Relaxed structures: MgPbSe2

In MgPbSe2, every Mg atom was replaced by Zn, Sr or Cd. Each began in the structure of MgPbSe2, and the atoms and the lattice relaxed within its symmetry.

CdPbSe2 (R-3m), held on the lattice of MgPbSe2, relaxed in PBEsol (VASP):
{"group": "R-3m", "cell": {"a": 4.074, "c": 20.319}, "sites": [["Cd", "3a", 0, 0, 0], ["Pb", "3b", 0, 0, 0.5], ["Se", "6c", 0, 0, 0.2585]]}
